Relaxed structures: WMoTe4

Biaxial strain was applied to WMoTe4 in the (0001) plane. Positive strain is tensile. The atoms and the rest of the lattice relaxed, so that the only stress is the imposed one.

WMoTe4 (P-6m2), +0.5% biaxial strain in the (0001) plane, relaxed in rev-vdW-DF2 (VASP):
{"group": "P-6m2", "cell": {"a": 3.552, "c": 14.057}, "sites": [["Mo", "1b", 0, 0, 0.5], ["Te", "2g", 0, 0, 0.1292], ["Te", "2i", "2/3", "1/3", 0.3713], ["W", "1e", "2/3", "1/3", 0]]}

WMoTe4 (P-6m2), +1% biaxial strain in the (0001) plane, relaxed in rev-vdW-DF2 (VASP):
{"group": "P-6m2", "cell": {"a": 3.57, "c": 14.015}, "sites": [["Mo", "1b", 0, 0, 0.5], ["Te", "2g", 0, 0, 0.1291], ["Te", "2i", "2/3", "1/3", 0.3714], ["W", "1e", "2/3", "1/3", 0]]}

WMoTe4 (P-6m2), +1.5% biaxial strain in the (0001) plane, relaxed in rev-vdW-DF2 (VASP):
{"group": "P-6m2", "cell": {"a": 3.588, "c": 13.981}, "sites": [["Mo", "1b", 0, 0, 0.5], ["Te", "2g", 0, 0, 0.1289], ["Te", "2i", "2/3", "1/3", 0.3715], ["W", "1e", "2/3", "1/3", 0]]}

WMoTe4 (P-6m2), +1.5% biaxial strain in the (0001) plane, other dimensions held, relaxed in rev-vdW-DF2 (VASP):
{"group": "P-6m2", "cell": {"a": 3.588, "c": 14.09}, "sites": [["Mo", "1b", 0, 0, 0.5], ["Te", "2g", 0, 0, 0.128], ["Te", "2i", "2/3", "1/3", 0.3724], ["W", "1e", "2/3", "1/3", 0]]}
